Relaxed structures from a DFT study of interstitial Au in La2O3 (P-3m1)

They can include metastable forms and reference structures, such as a clean host or a free molecule. Learned potentials proposed many of the starting structures, and made any amorphous part.

A periodic cell (AuLa48O72, charge +2, atomic moments summing to 0.9 μB), relaxed in r2SCAN:
121
Lattice="-11.8058 -6.8161 0 0 -13.6322 0 -7.8705 0 12.2532" pbc="T T T"
O -9.783 -17.08 0.043
O -11.769 -13.66 0.044
O -7.838 -13.598 0.001
O -3.931 -13.62 0.006
O -5.887 -10.164 0.049
O -1.918 -10.239 0.018
O -9.816 -10.199 0.068
O -11.768 -6.858 0.079
La -5.729 -7.948 1.323
La -7.779 -4.422 1.317
La -10.014 -8.069 1.41
La -11.754 -18.206 1.521
La -9.816 -14.77 1.51
La -5.896 -14.735 1.507
La -11.782 -11.42 1.513
La -3.912 -11.353 1.51
La -7.846 -11.316 1.521
La -1.911 -7.979 1.509
La -3.853 -4.51 1.486
La -1.986 -1.125 1.511
O -5.784 -5.623 2.014
O -11.764 -15.943 2.175
O -7.847 -15.927 2.195
O -9.783 -12.506 2.167
O -5.898 -12.468 2.168
O -1.946 -12.48 2.16
O -11.867 -9.148 2.189
O -3.919 -9.072 2.195
O -7.88 -8.896 2.213
O -9.688 -5.804 2.203
O -1.933 -5.712 2.17
O -3.939 -2.243 2.164
Au -7.851 -6.821 3.063
O -11.786 -18.204 3.931
O -7.858 -11.349 3.93
O -6.016 -7.839 3.923
O -7.824 -4.746 3.915
O -3.838 -4.497 3.937
O -13.758 -14.797 3.966
O -9.807 -14.807 3.959
O -5.922 -14.769 3.96
O -11.766 -11.399 3.965
O -3.941 -11.332 3.951
O -13.771 -7.93 3.957
O -9.923 -8.021 4.109
La -13.795 -19.296 4.618
La -7.858 -15.96 4.604
La -11.792 -15.923 4.615
La -13.719 -12.52 4.615
La -9.809 -12.541 4.62
La -5.888 -12.505 4.616
La -11.853 -9.133 4.64
La -3.952 -9.07 4.605
La -3.921 -2.224 4.615
La -5.69 -5.575 4.719
La -7.926 -9.221 4.809
La -9.975 -5.696 4.803
O -3.935 -6.787 6.047
O -13.787 -17.037 6.109
O -11.774 -13.657 6.121
O -7.867 -13.675 6.125
O -3.935 -13.614 6.083
O -13.747 -10.215 6.146
O -5.925 -10.196 6.085
O -11.84 -6.743 6.148
O -9.818 -3.479 6.077
O -5.889 -3.443 6.058
O -9.758 -10.323 6.154
O -7.893 -6.857 6.301
La -15.736 -18.158 7.616
La -13.744 -14.768 7.612
La -9.826 -14.781 7.636
La -11.771 -11.38 7.637
La -13.744 -7.949 7.626
La -5.915 -1.142 7.626
La -7.871 -11.411 7.693
La -15.678 -11.329 7.672
La -9.788 -7.956 7.673
La -5.922 -7.937 7.655
La -7.855 -4.601 7.658
La -11.825 -4.545 7.683
O -15.73 -15.876 8.257
O -11.792 -15.909 8.29
O -13.749 -12.497 8.285
O -9.827 -12.532 8.33
O -5.873 -12.516 8.285
O -15.734 -9.059 8.279
O -11.768 -9.099 8.265
O -7.845 -9.14 8.319
O -13.792 -5.677 8.298
O -9.853 -5.679 8.315
O -5.844 -5.665 8.297
O -7.871 -2.313 8.278
O -15.73 -18.134 10.063
O -17.703 -14.759 10.095
O -9.825 -14.778 10.094
O -13.749 -14.744 10.05
O -11.782 -11.367 10.089
O -7.847 -11.4 10.122
O -15.705 -11.33 10.101
O -17.733 -7.977 10.08
O -13.723 -7.963 10.067
O -9.783 -7.966 10.083
O -7.842 -4.583 10.1
O -11.806 -4.544 10.113
La -17.654 -19.338 10.724
La -15.706 -15.863 10.686
La -11.804 -15.896 10.744
La -13.75 -12.495 10.744
La -11.75 -9.098 10.696
La -15.722 -9.041 10.722
La -13.786 -5.685 10.709
La -7.898 -2.313 10.708
La -17.663 -12.5 10.752
La -9.831 -12.509 10.768
La -7.84 -9.12 10.764
La -9.831 -5.694 10.756
O -15.687 -6.787 12.078
O -13.813 -16.953 12.226
O -11.735 -6.899 12.231
O -9.83 -3.428 12.233

A periodic cell (AuLa24O36, charge +3), relaxed in r2SCAN:
61
Lattice="7.8705 0 -6.1266 -3.9353 6.8161 -6.1266 3.9353 6.8161 6.1266" pbc="T T T"
O 2.049 5.627 -8.305
O 5.97 5.668 -8.31
O 3.938 9.02 -8.223
La 5.976 7.958 -7.686
La 4.015 4.522 -7.647
La 1.989 7.877 -7.625
O 6.014 3.345 -6.121
O 2.017 3.4 -6.072
O 4.052 6.692 -6.068
O 0.073 6.775 -6.112
O 7.84 6.923 -6.143
O 6.026 10.085 -6.053
La 0.091 8.976 -4.735
La 4.113 9.035 -4.694
La 7.785 2.115 -4.624
La 3.964 2.221 -4.625
La 2.067 5.628 -4.637
La -1.871 5.67 -4.602
La 5.941 5.667 -4.632
La 7.9 9.081 -4.586
La 5.951 12.434 -4.621
O 2.068 7.942 -4.079
O -1.939 7.922 -4.034
O 3.973 11.331 -4.049
O 7.962 11.356 -3.999
O 5.874 1.063 -3.914
O 3.992 4.488 -3.936
O 0.095 4.558 -3.909
O 5.995 7.889 -3.935
O 7.863 4.441 -3.81
O 0.059 9.115 -2.316
O 4.072 9.114 -2.297
O 5.938 5.646 -2.181
O 7.988 9.068 -2.158
O 2.036 12.439 -2.167
O 3.923 2.237 -2.081
O 0.087 2.252 -2.119
O 9.851 5.427 -2.055
O 2.038 5.729 -1.924
La 2.07 8.166 -1.772
La 4.067 4.487 -1.582
La 9.905 7.872 -1.575
La 2.001 1.01 -1.519
La -0.037 4.504 -1.534
La 6.001 7.93 -1.52
La 4.04 11.329 -1.542
La 7.751 4.471 -1.32
La 0.162 11.3 -1.34
O 2.065 10.176 -0.128
O 5.85 3.458 -0.038
O 7.883 6.772 -0.024
O 4.127 7.007 -0.027
O -0.011 13.589 -0.047
O 1.952 3.584 0.473
La 2.084 6.23 0.627
La 5.952 5.668 1.536
La 4.078 9.123 1.525
O 2.077 7.916 2.131
O 3.924 4.576 2.211
O 5.972 7.902 2.221
Au 1.967 4.26 2.436

A periodic cell (AuLa24O36, charge +3), relaxed in r2SCAN:
61
Lattice="7.8705 0 -6.1266 -3.9353 6.8161 -6.1266 3.9353 6.8161 6.1266" pbc="T T T"
Au 3.935 6.817 -9.192
O 2.264 5.922 -8.355
O 3.862 8.727 -8.396
O 6.044 5.665 -8.106
La 4.086 4.427 -7.39
La 6.047 7.925 -7.355
La 1.741 8.111 -7.441
O 2.052 3.486 -6.226
O 5.904 3.414 -6.128
O 0.001 6.816 -6.128
O 5.902 10.223 -6.127
O 7.922 7.014 -6.038
O 4.013 6.846 -5.904
La 7.719 2.394 -4.868
La 5.762 12.525 -4.903
La -1.742 5.523 -4.813
La 3.867 2.293 -4.569
La 2.058 5.745 -4.583
La 5.894 5.744 -4.564
La 3.938 9.077 -4.572
La 7.916 9.153 -4.558
La -0.158 9.067 -4.541
O 5.76 1.155 -4.157
O 0.108 4.505 -3.993
O 7.836 4.502 -3.956
O 1.897 8.033 -3.981
O 3.957 4.552 -3.926
O -2.266 7.713 -3.906
O 5.944 8.02 -3.907
O 4.014 11.386 -3.928
O 7.944 11.724 -3.863
O -0.021 2.271 -2.203
O 9.799 5.617 -2.22
O 5.906 5.697 -2.177
O -0.077 9.067 -2.204
O 7.907 9.134 -2.176
O 3.828 2.316 -2.139
O 1.997 5.745 -2.15
O 3.939 9.134 -2.124
O 2.042 12.417 -2.148
La 0.065 4.53 -1.563
La 7.827 4.482 -1.576
La 9.849 7.893 -1.564
La -0.004 11.375 -1.553
La 4.097 11.382 -1.593
La 1.88 1.075 -1.548
La 3.947 4.61 -1.48
La 1.962 7.996 -1.498
La 5.927 7.962 -1.485
O 5.953 3.4 -0.113
O 7.821 6.618 -0.094
O 3.935 6.818 0
O 1.883 3.337 0.095
O 1.92 10.234 0.107
La 5.912 5.64 1.492
La 1.946 5.671 1.488
La 3.928 9.027 1.476
O 3.938 4.5 2.123
O 5.876 7.889 2.146
O 1.966 7.939 2.175
O 3.861 6.79 5.898

A periodic cell (AuLa48O72, charge +1), relaxed in r2SCAN:
121
Lattice="-11.8058 -6.8161 0 0 -13.6322 0 -7.8705 0 12.2532" pbc="T T T"
O -5.784 -16.916 0.002
O -11.803 -13.658 0.025
O -1.956 -10.251 0.03
O -9.807 -10.217 0.022
O -5.917 -10.245 0
O -0.187 -0.151 0.004
O -7.958 -7.141 0.126
O -10.112 -16.941 0.156
La -5.978 -7.942 1.441
La -9.874 -14.783 1.504
La -5.874 -14.763 1.516
La -11.788 -11.399 1.517
La -7.831 -11.401 1.54
La -3.939 -11.354 1.529
La -1.98 -7.902 1.472
La -7.879 -4.5 1.459
La -3.95 -4.509 1.488
La -1.946 -1.194 1.486
La -11.903 -18.039 1.596
La -9.777 -8.133 1.644
O -9.9 -5.733 1.96
O -7.86 -15.906 2.124
O -3.959 -9.07 2.104
O -5.948 -5.627 2.064
O -1.98 -5.647 2.141
O -11.879 -15.832 2.239
O -9.807 -12.494 2.182
O -5.851 -12.487 2.231
O -2.005 -12.52 2.178
O -11.787 -9.165 2.206
O -3.936 -2.258 2.191
O -7.831 -9.197 2.285
O -5.945 -7.846 3.839
O -11.769 -18.153 3.946
O -9.837 -14.784 3.933
O -13.793 -14.692 3.916
O -13.701 -8.027 3.884
O -7.925 -4.555 3.893
O -3.967 -4.548 3.944
O -5.915 -14.768 3.999
O -11.792 -11.395 3.984
O -9.815 -7.97 4.017
O -7.826 -11.415 4.058
O -3.874 -11.308 4.161
La -13.678 -19.451 4.528
La -3.998 -8.909 4.477
La -7.899 -15.911 4.607
La -11.829 -15.847 4.636
La -13.791 -12.458 4.608
La -9.822 -12.531 4.637
La -9.835 -5.688 4.598
La -5.944 -5.641 4.582
La -3.901 -2.258 4.618
La -5.895 -12.542 4.663
La -11.792 -9.14 4.651
La -7.799 -9.101 4.682
O -5.817 -9.903 5.998
O -15.47 -6.915 5.966
O -13.588 -16.892 6.117
O -7.985 -13.756 6.124
O -11.81 -13.652 6.138
O -13.775 -10.199 6.099
O -11.819 -6.792 6.094
O -7.857 -6.797 6.126
O -3.967 -6.825 6.099
O -9.817 -3.452 6.146
O -9.805 -10.263 6.199
O -5.948 -3.401 6.156
La -15.458 -17.973 6.88
O -5.816 -12.443 7.472
La -9.832 -14.783 7.636
La -13.727 -14.728 7.639
La -15.757 -11.349 7.637
La -11.816 -11.331 7.634
La -9.823 -7.971 7.649
La -5.845 -7.988 7.641
La -13.807 -7.883 7.635
La -7.862 -4.592 7.641
La -11.752 -4.522 7.626
La -5.959 -1.201 7.637
La -7.947 -11.372 7.661
O -13.842 -5.529 8.243
O -15.646 -16.031 8.268
O -11.797 -15.902 8.31
O -13.781 -12.456 8.275
O -9.861 -12.492 8.313
O -15.785 -9.057 8.283
O -7.855 -9.136 8.298
O -11.818 -9.049 8.281
O -9.833 -5.721 8.307
O -5.883 -5.702 8.307
O -7.87 -2.317 8.322
Au -16.723 -18.742 9.191
O -17.667 -14.8 10.093
O -9.848 -14.771 10.064
O -13.775 -14.724 10.056
O -7.803 -11.512 10.134
O -15.762 -11.34 10.068
O -11.812 -11.321 10.068
O -9.827 -7.992 10.096
O -13.79 -7.906 10.08
O -17.804 -7.826 10.111
O -7.864 -4.586 10.1
O -11.784 -4.549 10.061
La -11.812 -15.891 10.74
La -15.688 -15.839 10.742
La -17.694 -12.508 10.739
La -9.893 -12.521 10.749
La -13.784 -12.448 10.734
La -7.839 -9.159 10.745
La -15.799 -9.055 10.738
La -11.823 -9.07 10.73
La -13.696 -5.67 10.718
La -9.83 -5.71 10.738
La -7.92 -2.313 10.737
O -15.825 -18.229 10.912
La -17.996 -19.515 11.497
O -15.699 -13.64 12.221
O -11.827 -13.591 12.229
O -11.839 -6.778 12.177
O -9.836 -3.388 12.238

A periodic cell (AuLa24O36, charge +1), relaxed in r2SCAN:
61
Lattice="7.8705 0 -6.1266 -3.9353 6.8161 -6.1266 3.9353 6.8161 6.1266" pbc="T T T"
Au 3.916 6.825 -8.933
O 5.869 5.71 -8.253
O 1.963 5.688 -8.246
O 3.895 9.071 -8.245
La 3.92 4.353 -7.468
La 1.763 8.049 -7.477
La 6.051 8.068 -7.47
O 5.858 3.418 -6.126
O -0.019 6.842 -6.125
O 7.854 6.902 -6.145
O 5.902 10.21 -6.125
O 3.915 6.816 -5.892
La 7.837 2.37 -4.679
La -1.901 5.651 -4.681
La 5.804 12.453 -4.674
La 3.887 2.246 -4.561
La 1.988 5.714 -4.587
La 5.83 5.707 -4.585
La 3.918 9.042 -4.586
La -0.046 9.127 -4.567
La 7.889 9.101 -4.56
O 5.841 1.145 -3.981
O -1.973 7.99 -3.982
O 7.862 11.346 -3.981
O 3.904 4.519 -3.921
O 0.001 4.557 -3.941
O 7.823 4.563 -3.934
O 1.922 7.979 -3.929
O 5.91 7.968 -3.923
O 3.909 11.339 -3.948
O -0.037 2.308 -2.154
O 1.939 5.715 -2.156
O 5.855 5.671 -2.152
O 3.936 9.08 -2.154
O 1.974 12.499 -2.15
O 3.84 2.291 -2.136
O 9.791 5.658 -2.148
O 7.869 9.033 -2.133
O 0.023 9.146 -2.139
La 1.891 1.132 -1.478
La 7.815 4.533 -1.499
La -0.026 4.582 -1.501
La 3.881 4.576 -1.471
La 5.872 7.921 -1.47
La 9.848 7.916 -1.481
La 1.978 7.968 -1.471
La 3.939 11.35 -1.515
La -0.008 11.416 -1.48
O 5.796 3.385 -0.023
O 1.865 3.475 0.044
O 7.83 6.735 0.042
O 3.908 6.821 -0.008
O 5.945 10.185 -0.015
O 2.03 10.264 0.046
La 1.932 5.687 1.527
La 5.879 5.678 1.527
La 3.913 9.094 1.524
O 3.899 4.581 2.197
O 1.974 7.948 2.199
O 5.854 7.934 2.198
O 3.91 6.825 6.027

A periodic cell (AuLa24O36, charge -1), relaxed in r2SCAN:
61
Lattice="7.8705 0 -6.1266 -3.9353 6.8161 -6.1266 3.9353 6.8161 6.1266" pbc="T T T"
O 3.945 9.013 -8.387
O 1.944 5.633 -8.326
O 5.855 5.676 -8.283
La 3.902 4.529 -7.657
La 2.022 7.911 -7.691
La 5.997 8.004 -7.667
O 2.241 9.967 -6.286
O 5.764 3.369 -6.246
O 0 6.738 -6.1
O 3.876 6.733 -6.137
O 7.776 6.918 -6.145
O -3.608 6.888 -6.022
O 5.951 9.843 -5.993
La 0.078 9.038 -4.719
La 3.965 9.061 -4.7
La 5.851 12.488 -4.659
La 3.857 2.221 -4.62
La 7.949 2.253 -4.638
La 1.93 5.622 -4.635
La 5.787 5.657 -4.64
La -1.909 5.723 -4.541
La 7.78 8.963 -4.546
O 5.892 1.117 -4.076
O 7.721 4.607 -4.141
O 7.864 11.327 -4.116
O 3.881 11.402 -4.067
O 3.853 4.495 -3.976
O 1.98 7.882 -4.001
O 0.013 4.518 -3.871
O 5.854 7.843 -3.884
O -1.822 7.935 -3.938
O 3.929 9.186 -2.303
O -0.161 2.192 -2.188
O 7.8 9.084 -2.183
O 0.173 9.16 -2.156
O 1.797 12.373 -2.237
O 3.943 2.183 -2.15
O 5.828 5.616 -2.109
O 1.935 5.652 -1.965
La 2.035 8.018 -1.614
La 3.904 11.369 -1.569
La 1.883 1.107 -1.509
La -0.093 4.422 -1.513
La 3.908 4.424 -1.509
La 7.78 4.476 -1.531
La 5.805 7.956 -1.485
La 9.727 7.954 -1.439
La 0.13 11.353 -0.978
O 9.755 5.713 -0.929
O 1.686 3.194 -0.197
O 3.844 7.213 -0.053
O 2.069 10.202 0.023
O 5.815 10.256 -0.016
O 7.492 7.019 0.097
O 3.983 4.563 0.885
La 1.838 5.802 0.953
La 5.861 5.753 1.461
La 3.832 9.058 1.534
O 5.805 7.978 2.24
O 1.875 7.705 2.253
Au 2.35 4.053 3.021

A periodic cell (AuLa24O36, charge +2, atomic moments summing to 1 μB), relaxed in r2SCAN:
61
Lattice="7.8705 0 -6.1266 -3.9353 6.8161 -6.1266 3.9353 6.8161 6.1266" pbc="T T T"
O 5.877 5.702 -8.262
O 1.768 5.785 -8.311
O 3.905 9.127 -8.272
La 3.87 4.654 -7.679
La 5.897 7.988 -7.608
La 2.015 8.117 -7.434
O 3.872 6.877 -6.184
O 6.031 10.287 -6.152
O 7.863 0.018 -6.113
O 1.958 3.427 -6.113
O 5.854 3.437 -6.052
O 7.862 6.836 -6.114
O -0.049 6.87 -5.922
La 5.967 12.409 -4.809
La 3.933 2.504 -4.739
La -1.945 5.712 -4.573
La 1.883 5.733 -4.581
La 5.923 5.719 -4.622
La -0.041 9.065 -4.569
La 3.95 9.063 -4.567
La 7.891 9.12 -4.615
La 7.799 2.29 -4.543
O 3.958 11.277 -4.067
O 3.905 4.647 -3.964
O 5.949 7.973 -3.958
O 5.727 1.113 -3.91
O -0.028 4.49 -3.945
O 7.86 4.564 -3.942
O -2.033 7.982 -3.915
O 1.955 7.983 -3.931
O 7.848 11.413 -3.934
Au 3.927 0.02 -3.051
O 0.005 2.257 -2.164
O 5.897 5.686 -2.172
O 9.889 5.69 -2.187
O -0.007 9.105 -2.16
O 7.878 9.179 -2.151
O 2.126 12.561 -2.193
O 1.903 5.698 -2.143
O 3.947 9.02 -2.138
O 3.896 2.391 -2.027
La 0.055 11.377 -1.555
La -0.039 4.551 -1.482
La 3.901 4.607 -1.534
La 7.896 4.605 -1.533
La 5.967 7.936 -1.52
La 1.928 7.95 -1.479
La 9.8 7.959 -1.526
La 3.92 11.166 -1.366
La 1.887 1.263 -1.29
O 7.903 6.798 -0.177
O 1.824 3.387 0.05
O 5.896 3.427 0.014
O 1.997 10.236 -0.05
O 3.981 6.79 0.082
La 5.838 5.553 1.334
La 1.958 5.683 1.507
La 3.984 9.018 1.581
O 3.949 4.542 2.172
O 6.086 7.888 2.209
O 1.976 7.971 2.162

A periodic cell (AuLa24O36, charge +3), relaxed in HSE06:
61
Lattice="7.8705 0 -6.1266 -3.9353 6.8161 -6.1266 3.9353 6.8161 6.1266" pbc="T T T"
O 1.608 5.965 -8.374
O 5.841 5.695 -8.284
O 3.919 9.111 -8.284
La 3.812 4.741 -7.767
La 5.916 7.97 -7.658
La 2.078 8.153 -7.299
O 3.849 6.787 -6.208
O 7.835 6.86 -6.169
O 6.079 10.372 -6.207
O 5.947 3.426 -6.068
O 2.242 10.362 -6.114
O -0.052 6.596 -5.823
La 3.942 2.5 -5.156
La 5.917 12.444 -4.859
La -1.927 5.658 -4.572
La 1.866 5.672 -4.552
La 5.885 5.706 -4.642
La -0.062 9.038 -4.638
La 7.872 9.15 -4.639
La 7.758 2.343 -4.525
La 3.942 9.118 -4.547
O 3.915 4.461 -3.958
O -2.046 7.971 -4
O 1.941 7.982 -4.01
O 5.946 7.99 -3.996
O 4.01 11.298 -3.996
O -0.037 4.417 -3.894
O 7.827 4.607 -3.933
O 7.769 11.434 -3.932
O 5.459 1.243 -3.756
Au 3.923 0.181 -3.001
O 9.902 5.698 -2.283
O 2.3 12.747 -2.291
O 0.034 2.203 -2.204
O 5.872 5.69 -2.226
O 3.907 9.017 -2.152
O -0.024 9.102 -2.207
O 1.942 5.691 -2.12
O 7.869 9.212 -2.069
La 3.932 4.585 -1.57
La 7.901 4.606 -1.573
La 5.902 7.918 -1.595
La 9.834 7.937 -1.641
La 0.03 11.356 -1.607
La -0.058 4.533 -1.476
La 1.893 7.958 -1.521
La 3.899 11.194 -1.369
O 3.887 2.333 -1.183
La 1.813 1.27 -1.138
O 7.926 6.797 -0.146
O 1.909 10.356 -0.146
O 11.686 6.869 -0.015
O 5.824 10.279 -0.023
O 1.565 3.433 0.129
O 4.134 6.83 0.077
La 5.909 5.556 1.301
La 1.939 5.662 1.459
La 4.054 8.993 1.592
O 3.987 4.526 2.097
O 1.982 8.009 2.07
O 6.326 8.03 2.328

A periodic cell (AuLa24O36, charge +2, net moment 1 μB), relaxed in HSE06:
61
Lattice="7.8705 0 -6.1266 -3.9353 6.8161 -6.1266 3.9353 6.8161 6.1266" pbc="T T T"
O 3.965 6.792 -12.2
O 1.99 5.707 -8.33
O 3.94 9.074 -8.302
O 5.846 5.62 -8.19
La 3.923 4.522 -7.699
La 1.923 7.976 -7.695
La 5.756 7.943 -7.466
O 0.026 6.891 -6.342
O 5.9 10.161 -6.214
O 6.032 3.329 -6.104
O 1.993 3.502 -6.066
O 3.948 6.831 -6.142
O 7.866 6.774 -5.939
La -2.147 5.593 -4.759
La 2.139 5.723 -4.815
La 0.072 9.224 -4.833
La 7.915 2.231 -4.567
La 3.963 2.299 -4.64
La 5.972 5.689 -4.583
La 7.886 9.019 -4.598
La 3.971 9.145 -4.581
La 5.881 12.528 -4.644
O 2.048 8.044 -4.098
O 5.914 1.15 -3.969
O 3.954 4.593 -3.978
O 7.817 11.313 -3.993
O 3.918 11.421 -3.984
O 7.905 4.502 -3.932
O -0.011 4.785 -3.942
O -1.818 7.834 -3.933
O 5.904 7.959 -3.948
Au 0.014 6.834 -3.078
O 0.036 2.319 -2.195
O 3.927 2.349 -2.217
O 5.915 5.701 -2.183
O 9.859 5.681 -2.159
O 1.845 5.834 -2.22
O 0.039 8.881 -2.211
O 7.912 9.061 -2.168
O 4.009 9.168 -2.16
O 1.909 12.493 -2.184
La 2.009 1.133 -1.563
La 3.915 4.619 -1.588
La -0.036 11.279 -1.587
La 3.941 11.463 -1.554
La 7.868 4.552 -1.511
La 5.948 7.955 -1.507
La 9.877 7.951 -1.516
La 2.17 8.072 -1.39
La -0.045 4.443 -1.322
O 3.931 6.877 -0.078
O 1.979 3.425 -0.013
O 5.802 3.524 -0.047
O 7.882 6.834 -0.011
O 1.979 10.241 -0.013
La 1.95 5.717 1.537
La 5.889 5.717 1.488
La 3.997 9.2 1.56
O 5.909 7.987 2.135
O 3.923 4.531 2.168
O 2.049 7.99 2.155

A periodic cell (AuLa24O36, charge +1), relaxed in HSE06:
61
Lattice="7.8705 0 -6.1266 -3.9353 6.8161 -6.1266 3.9353 6.8161 6.1266" pbc="T T T"
O 5.945 5.688 -8.329
O 1.947 5.848 -8.344
O 3.978 9.11 -8.272
La 3.868 4.724 -7.748
La 5.94 7.943 -7.649
La 2.056 8.015 -7.584
O 2.001 3.689 -6.246
O 3.973 6.86 -6.209
O 6.094 3.561 -6.095
O 7.799 6.879 -6.101
O 5.968 10.153 -6.15
O 2.153 10.315 -6.042
O -0.007 6.496 -5.928
La 4.18 2.504 -5.372
La 0.059 9.036 -4.653
La 1.954 5.61 -4.613
La 5.916 5.762 -4.577
La 3.96 9.148 -4.572
La 7.85 9.113 -4.6
La 5.865 12.637 -4.613
La 7.791 2.447 -4.465
La -1.878 5.509 -4.523
O -2.023 7.91 -4.211
O 5.775 1.358 -3.959
O 4.013 4.444 -3.995
O 2.009 7.941 -4.006
O 0.03 4.373 -3.88
O 5.919 8.01 -3.865
O 3.943 11.404 -3.906
O 7.824 11.377 -3.941
O 7.808 4.651 -3.838
Au 3.051 1.613 -3.013
O 9.903 5.583 -2.293
O 0.102 2.071 -2.15
O 1.967 5.659 -2.188
O -0.001 9.03 -2.247
O 5.864 5.743 -2.103
O 3.914 9.113 -2.106
O 1.871 12.603 -2.09
O 7.914 9.149 -1.935
La 9.881 7.787 -1.652
La 0.022 4.439 -1.494
La 3.932 4.615 -1.536
La 1.963 7.922 -1.531
La 5.847 7.98 -1.47
La -0.02 11.284 -1.539
La 3.942 11.445 -1.49
La 7.892 4.601 -1.447
O 3.858 2.219 -1.288
La 1.644 0.975 -0.743
O 8.167 6.71 -0.154
O 3.82 6.734 -0.065
O 11.565 6.711 -0.023
O 1.647 3.516 0.125
O 1.949 10.198 0.074
O 6.046 7.971 1.411
La 1.948 5.626 1.455
La 5.9 5.592 1.54
La 3.909 9.02 1.51
O 3.963 4.467 2.098
O 1.945 7.937 2.138

A periodic cell (AuLa24O36, net moment 1 μB), relaxed in HSE06:
61
Lattice="7.8705 0 -6.1266 -3.9353 6.8161 -6.1266 3.9353 6.8161 6.1266" pbc="T T T"
O 1.959 5.635 -8.361
O 3.94 9.017 -8.382
O 5.858 5.672 -8.304
La 3.908 4.541 -7.662
La 2.011 7.907 -7.715
La 5.965 7.975 -7.654
O 2.191 9.95 -6.261
O 5.835 3.401 -6.184
O 7.79 6.944 -6.163
O 0.013 6.745 -6.106
O 3.921 6.72 -6.128
O -3.636 6.903 -6.037
O 5.932 9.824 -5.985
La 0.091 8.995 -4.793
La 7.934 2.239 -4.652
La 3.965 9.033 -4.679
La 5.842 12.488 -4.679
La 3.857 2.221 -4.614
La 1.95 5.617 -4.622
La 5.823 5.614 -4.585
La -1.903 5.737 -4.538
La 7.757 8.969 -4.531
O 5.884 1.107 -4.075
O 7.863 11.337 -4.147
O 3.896 11.388 -4.072
O 7.871 4.636 -4.013
O 1.961 7.879 -3.991
O 0.016 4.523 -3.897
O 3.871 4.493 -3.938
O 5.857 7.81 -3.858
O -1.84 7.946 -3.941
O 3.921 9.172 -2.291
O 0.09 9.29 -2.257
O -0.165 2.197 -2.216
O 7.803 9.093 -2.16
O 1.822 12.388 -2.224
O 3.931 2.198 -2.143
O 5.822 5.591 -2.08
O 1.935 5.678 -1.967
La 1.988 8.064 -1.637
La 3.93 11.371 -1.578
La 1.865 1.122 -1.53
La -0.084 4.423 -1.542
La 3.887 4.433 -1.488
La 7.755 4.457 -1.468
La 5.803 7.943 -1.471
La 9.733 7.944 -1.469
O 9.791 5.659 -1.078
La 0.158 11.387 -0.961
O 1.677 3.205 -0.206
O 3.794 7.209 -0.077
O 2.04 10.181 -0.006
O 5.832 10.272 -0.019
O 7.528 6.971 0.1
La 1.854 5.852 0.944
O 3.922 4.562 1.032
La 5.872 5.737 1.493
La 3.824 9.064 1.513
O 1.869 7.732 2.245
O 5.802 7.973 2.215
Au 2.335 3.97 3.015

A periodic cell (AuLa24O36, charge -1), relaxed in HSE06:
61
Lattice="7.8705 0 -6.1266 -3.9353 6.8161 -6.1266 3.9353 6.8161 6.1266" pbc="T T T"
Au 0.721 7.139 -9.177
O 5.945 5.794 -8.374
O 3.793 9.06 -8.365
La 5.925 8.027 -7.681
La 4.071 4.636 -7.639
O 2.145 5.693 -7.084
La 2.188 8.089 -7.01
O 5.895 3.866 -6.179
O 4.369 7.11 -6.057
O 6.035 10.165 -6.127
O 2.444 10.383 -5.978
O -0.261 6.608 -5.905
O 5.996 1.197 -5.265
La 6.045 12.399 -5.083
La 3.871 2.321 -4.993
La 7.865 2.413 -4.651
La -0.094 9.069 -4.685
La 1.846 5.579 -4.616
La -1.971 5.671 -4.628
La 5.858 5.749 -4.607
La 7.926 9.099 -4.563
La 4.101 9.144 -4.495
O 1.995 7.928 -4.274
O 3.847 4.391 -3.957
O -2.049 8.046 -4.02
O -0.017 4.419 -3.907
O 7.828 4.644 -3.906
O 7.737 11.405 -3.864
O 6.043 7.997 -3.802
O 4.289 11.35 -3.848
O 0.064 9.042 -2.277
O 2.082 12.357 -2.251
O 5.775 5.633 -2.207
O 1.92 5.735 -2.193
O 9.892 5.636 -2.068
O 3.897 9.069 -2.147
O 0.058 2.216 -2.037
O 7.934 9.12 -1.923
La 7.789 4.577 -1.563
La 0.14 11.297 -1.628
La 2.058 0.99 -1.475
La -0.03 4.567 -1.484
La 3.839 4.628 -1.472
La 5.871 7.885 -1.474
La 9.902 7.922 -1.514
La 1.955 7.957 -1.5
La 4.051 11.36 -1.43
O 3.97 2.397 -1.042
O 0.307 13.294 -0.15
O 7.623 6.606 -0.131
O 3.876 6.81 -0.045
O 0.04 6.935 0.018
O 1.891 10.169 0.006
O 1.687 3.663 0.147
O 5.774 9.913 0.103
La 6.098 5.612 1.529
La 1.962 5.68 1.537
La 3.99 8.999 1.581
O 3.983 4.538 2.055
O 1.969 7.949 2.199
O 5.964 7.969 2.227
